Relaxed structures: La3CoAl3Si2

Films of La3CoAl3Si2 with (10-10) faces were cut to different thicknesses. Each has the bulk's composition, and bare surfaces. Indices refer to the conventional cell of the ordered crystal (P-62m). The in-plane lattice was held at the bulk's, and all atoms relaxed.

La3CoAl3Si2 (P-62m), relaxed in PBEsol:
{"group": "P-62m", "cell": {"a": 7.068, "c": 4.333}, "sites": [["Al", "3g", 0, 0.2255, 0.5], ["Co", "1a", 0, 0, 0], ["La", "3f", 0, 0.598, 0], ["Si", "2d", "1/3", "2/3", 0.5]]}

La3CoAl3Si2 (P-62m), relaxed in r2SCAN+rVV10:
{"group": "P-62m", "cell": {"a": 7.143, "c": 4.367}, "sites": [["Al", "3g", 0, 0.2225, 0.5], ["Co", "1a", 0, 0, 0], ["La", "3f", 0, 0.5983, 0], ["Si", "2d", "1/3", "2/3", 0.5]]}

The (10-10) surface of La3CoAl3Si2 (P-62m), 6.1 Å film, relaxed in r2SCAN:
9
Lattice="7.1738 0 0 0 4.3719 0 0 0 17.9203" pbc="T T F"
La 2.175 0 6.444
Si 0.177 2.186 6.941
Al 4.314 2.186 7.674
Co 3.499 0 8.96
La 6.442 0 8.96
Al 1.835 2.186 8.96
Al 4.314 2.186 10.247
Si 0.177 2.186 10.979
La 2.175 0 11.476

The (10-10) surface of La3CoAl3Si2 (P-62m), 6.1 Å film, relaxed in PBEsol:
9
Lattice="7.0676 0 0 0 4.3332 0 0 0 17.9203" pbc="T T F"
La 2.148 0 6.495
Si 0.129 2.167 6.952
Al 4.305 2.167 7.667
Co 3.412 0 8.96
La 6.351 0 8.96
Al 1.809 2.167 8.96
Al 4.305 2.167 10.254
Si 0.129 2.167 10.968
La 2.148 0 11.426

The (10-10) surface of La3CoAl3Si2 (P-62m), 6.1 Å film, relaxed in r2SCAN+rVV10:
9
Lattice="7.1427 0 0 0 4.3668 0 0 0 17.9203" pbc="T T F"
La 2.166 0 6.452
Si 0.157 2.183 6.941
Al 4.317 2.183 7.672
Co 3.47 0 8.96
La 6.419 0 8.96
Al 1.831 2.183 8.96
Al 4.317 2.183 10.248
Si 0.157 2.183 10.98
La 2.166 0 11.468

The (10-10) surface of La3CoAl3Si2 (P-62m), 12.2 Å film, relaxed in r2SCAN:
18
Lattice="7.1738 0 0 0 4.3719 0 0 0 24.0408" pbc="T T F"
La 2.214 0 6.467
Si 0.195 2.186 6.948
Al 4.283 2.186 7.771
La 6.441 0 8.85
Al 1.878 2.186 8.93
Co 3.518 0 9.087
Al 4.39 2.186 10.405
Si 0.026 2.186 10.983
La 2.164 0 11.419
La 5.751 0 12.622
Si 3.613 2.186 13.057
Al 0.803 2.186 13.636
Co 7.105 0 14.954
Al 5.464 2.186 15.111
La 2.854 0 15.191
Al 0.696 2.186 16.269
Si 3.781 2.186 17.093
La 5.801 0 17.574

The (10-10) surface of La3CoAl3Si2 (P-62m), 12.2 Å film, relaxed in PBEsol:
18
Lattice="7.0676 0 0 0 4.3332 0 0 0 24.0408" pbc="T T F"
La 2.17 0 6.545
Si 0.125 2.167 7.01
Al 4.284 2.167 7.77
La 6.361 0 8.92
Al 1.86 2.167 8.971
Co 3.432 0 9.102
Al 4.337 2.167 10.426
Si 0.03 2.167 11.002
La 2.137 0 11.428
La 5.671 0 12.613
Si 3.564 2.167 13.039
Al 0.803 2.167 13.614
Co 6.966 0 14.939
La 2.827 0 15.121
Al 5.394 2.167 15.07
Al 0.75 2.167 16.27
Si 3.659 2.167 17.03
La 5.704 0 17.496

The (10-10) surface of La3CoAl3Si2 (P-62m), 12.2 Å film, relaxed in r2SCAN+rVV10:
18
Lattice="7.1427 0 0 0 4.3668 0 0 0 24.0408" pbc="T T F"
La 2.199 0 6.479
Si 0.166 2.183 6.962
Al 4.291 2.183 7.765
La 6.419 0 8.871
Al 1.878 2.183 8.936
Co 3.495 0 9.088
Al 4.372 2.183 10.405
Si 0.025 2.183 10.99
La 2.155 0 11.42
La 5.727 0 12.621
Si 3.597 2.183 13.05
Al 0.8 2.183 13.636
Co 7.066 0 14.953
Al 5.449 2.183 15.105
La 2.848 0 15.169
Al 0.72 2.183 16.276
Si 3.737 2.183 17.079
La 5.77 0 17.561

The (10-10) surface of La3CoAl3Si2 (P-62m), 18.4 Å film, relaxed in r2SCAN:
27
Lattice="7.1738 0 0 0 4.3719 0 0 0 30.1613" pbc="T T F"
La 2.216 0 6.42
Si 0.205 2.186 6.9
Al 4.268 2.186 7.729
La 6.427 0 8.793
Al 1.866 2.186 8.895
Co 3.528 0 9.065
Al 4.386 2.186 10.355
Si 0.01 2.186 10.941
La 2.15 0 11.369
La 5.752 0 12.578
Si 3.605 2.186 13.024
Al 0.8 2.186 13.695
Co 0 0 15.081
La 2.888 0 15.081
Al 5.595 2.186 15.081
Al 0.8 2.186 16.466
Si 3.605 2.186 17.137
La 5.752 0 17.583
La 2.15 0 18.792
Si 0.01 2.186 19.22
Al 4.386 2.186 19.807
Co 3.528 0 21.096
Al 1.866 2.186 21.267
La 6.427 0 21.369
Al 4.268 2.186 22.432
Si 0.205 2.186 23.262
La 2.216 0 23.741

The (10-10) surface of La3CoAl3Si2 (P-62m), 18.4 Å film, relaxed in PBEsol:
27
Lattice="7.0676 0 0 0 4.3332 0 0 0 30.1613" pbc="T T F"
La 2.168 0 6.543
Si 0.134 2.167 7.004
Al 4.274 2.167 7.777
La 6.349 0 8.908
Al 1.847 2.167 8.978
Co 3.447 0 9.117
Al 4.333 2.167 10.423
Si 0.013 2.167 11.003
La 2.119 0 11.425
La 5.665 0 12.617
Si 3.549 2.167 13.05
Al 0.805 2.167 13.693
La 2.85 0 15.081
Co 7.06 0 15.081
Al 5.494 2.167 15.081
Al 0.805 2.167 16.468
Si 3.549 2.167 17.111
La 5.665 0 17.544
La 2.119 0 18.736
Si 0.013 2.167 19.159
Al 4.333 2.167 19.738
Co 3.447 0 21.044
Al 1.847 2.167 21.183
La 6.349 0 21.253
Al 4.274 2.167 22.384
Si 0.134 2.167 23.157
La 2.168 0 23.618

The (10-10) surface of La3CoAl3Si2 (P-62m), 18.4 Å film, relaxed in r2SCAN+rVV10:
27
Lattice="7.1427 0 0 0 4.3668 0 0 0 30.1613" pbc="T T F"
La 2.202 0 6.446
Si 0.176 2.183 6.925
Al 4.279 2.183 7.733
La 6.407 0 8.826
Al 1.869 2.183 8.912
Co 3.508 0 9.077
Al 4.367 2.183 10.366
Si 0.01 2.183 10.961
La 2.139 0 11.384
La 5.724 0 12.588
Si 3.586 2.183 13.032
Al 0.798 2.183 13.696
La 2.876 0 15.081
Co 7.139 0 15.081
Al 5.564 2.183 15.081
Al 0.798 2.183 16.466
Si 3.586 2.183 17.13
La 5.724 0 17.573
La 2.139 0 18.777
Si 0.01 2.183 19.201
Al 4.367 2.183 19.795
Co 3.508 0 21.084
Al 1.869 2.183 21.249
La 6.407 0 21.335
Al 4.279 2.183 22.428
Si 0.176 2.183 23.236
La 2.202 0 23.716
